Relaxed structures: Rb2K2SeS

Biaxial strain was applied to Rb2K2SeS in the (010) plane. Positive strain is tensile. Indices refer to the conventional cell of the ordered crystal (Pmn21). The atoms and the rest of the lattice relaxed, so that the only stress is the imposed one.

Rb2K2SeS (Pmn21), relaxed in r2SCAN:
{"group": "Pmn2_1", "cell": {"a": 5.09, "b": 8.395, "c": 9.634}, "sites": [["K", "2a", 0, 0.388, 0.0757], ["K", "2a", 0, 0.9074, 0.4248], ["Rb", "2a", 0, 0.2676, 0.6799], ["Rb", "2a", 0, 0.7757, 0.8211], ["S", "2a", 0, 0.0124, 0.1082], ["Se", "2a", 0, 0.5148, 0.3903]]}

Rb2K2SeS (Pmn21), -1% biaxial strain in the (010) plane, relaxed in r2SCAN:
{"group": "Pmn2_1", "cell": {"a": 5.039, "b": 8.468, "c": 9.537}, "sites": [["K", "2a", 0, 0.3862, 0.0755], ["K", "2a", 0, 0.9056, 0.4251], ["Rb", "2a", 0, 0.2683, 0.6792], ["Rb", "2a", 0, 0.7765, 0.8217], ["S", "2a", 0, 0.0134, 0.1093], ["Se", "2a", 0, 0.5158, 0.3893]]}

Rb2K2SeS (Pmn21), -1% biaxial strain in the (010) plane, relaxed in PBEsol:
{"group": "Pmn2_1", "cell": {"a": 4.968, "b": 8.38, "c": 9.483}, "sites": [["K", "2a", 0, 0.3854, 0.0741], ["K", "2a", 0, 0.9046, 0.4265], ["Rb", "2a", 0, 0.2702, 0.6767], ["Rb", "2a", 0, 0.7781, 0.8243], ["S", "2a", 0, 0.0124, 0.1116], ["Se", "2a", 0, 0.5148, 0.3868]]}

Rb2K2SeS (Pmn21), -0.5% biaxial strain in the (010) plane, relaxed in r2SCAN:
{"group": "Pmn2_1", "cell": {"a": 5.065, "b": 8.431, "c": 9.586}, "sites": [["K", "2a", 0, 0.3871, 0.0756], ["K", "2a", 0, 0.9066, 0.4249], ["Rb", "2a", 0, 0.2679, 0.6796], ["Rb", "2a", 0, 0.7761, 0.8214], ["S", "2a", 0, 0.0129, 0.1087], ["Se", "2a", 0, 0.5153, 0.3898]]}

Rb2K2SeS (Pmn21), -0.5% biaxial strain in the (010) plane, relaxed in PBEsol:
{"group": "Pmn2_1", "cell": {"a": 4.993, "b": 8.345, "c": 9.531}, "sites": [["K", "2a", 0, 0.3862, 0.0742], ["K", "2a", 0, 0.9055, 0.4263], ["Rb", "2a", 0, 0.2698, 0.6771], ["Rb", "2a", 0, 0.7776, 0.8241], ["S", "2a", 0, 0.0119, 0.111], ["Se", "2a", 0, 0.5143, 0.3873]]}

Rb2K2SeS (Pmn21), +0.5% biaxial strain in the (010) plane, relaxed in r2SCAN:
{"group": "Pmn2_1", "cell": {"a": 5.116, "b": 8.357, "c": 9.682}, "sites": [["K", "2a", 0, 0.3889, 0.0757], ["K", "2a", 0, 0.9084, 0.4246], ["Rb", "2a", 0, 0.2672, 0.6803], ["Rb", "2a", 0, 0.7753, 0.8209], ["S", "2a", 0, 0.0118, 0.1076], ["Se", "2a", 0, 0.5142, 0.3908]]}

Rb2K2SeS (Pmn21), +0.5% biaxial strain in the (010) plane, relaxed in PBEsol:
{"group": "Pmn2_1", "cell": {"a": 5.043, "b": 8.274, "c": 9.627}, "sites": [["K", "2a", 0, 0.3878, 0.0745], ["K", "2a", 0, 0.907, 0.426], ["Rb", "2a", 0, 0.269, 0.6776], ["Rb", "2a", 0, 0.7766, 0.8238], ["S", "2a", 0, 0.0106, 0.1098], ["Se", "2a", 0, 0.5133, 0.3884]]}

Rb2K2SeS (Pmn21), +1% biaxial strain in the (010) plane, relaxed in r2SCAN:
{"group": "Pmn2_1", "cell": {"a": 5.141, "b": 8.32, "c": 9.73}, "sites": [["K", "2a", 0, 0.3898, 0.0759], ["K", "2a", 0, 0.9092, 0.4245], ["Rb", "2a", 0, 0.2668, 0.6806], ["Rb", "2a", 0, 0.7749, 0.8208], ["S", "2a", 0, 0.0111, 0.107], ["Se", "2a", 0, 0.5136, 0.3913]]}

Rb2K2SeS (Pmn21), +1% biaxial strain in the (010) plane, relaxed in PBEsol:
{"group": "Pmn2_1", "cell": {"a": 5.068, "b": 8.239, "c": 9.675}, "sites": [["K", "2a", 0, 0.3884, 0.0746], ["K", "2a", 0, 0.9077, 0.4258], ["Rb", "2a", 0, 0.2686, 0.6778], ["Rb", "2a", 0, 0.7761, 0.8238], ["S", "2a", 0, 0.01, 0.1091], ["Se", "2a", 0, 0.5127, 0.3889]]}

Rb2K2SeS (Pmn21), +1% biaxial strain in the (010) plane, other dimensions held, relaxed in r2SCAN:
{"group": "Pmn2_1", "cell": {"a": 5.141, "b": 8.393, "c": 9.73}, "sites": [["K", "2a", 0, 0.3885, 0.0757], ["K", "2a", 0, 0.9079, 0.4246], ["Rb", "2a", 0, 0.2672, 0.6796], ["Rb", "2a", 0, 0.775, 0.8218], ["S", "2a", 0, 0.0118, 0.1074], ["Se", "2a", 0, 0.5143, 0.3908]]}

Rb2K2SeS (Pmn21), +1% biaxial strain in the (010) plane, other dimensions held, relaxed in PBEsol:
{"group": "Pmn2_1", "cell": {"a": 5.068, "b": 8.309, "c": 9.675}, "sites": [["K", "2a", 0, 0.3873, 0.0745], ["K", "2a", 0, 0.9066, 0.4258], ["Rb", "2a", 0, 0.2689, 0.677], ["Rb", "2a", 0, 0.7761, 0.8247], ["S", "2a", 0, 0.0106, 0.1094], ["Se", "2a", 0, 0.5133, 0.3885]]}
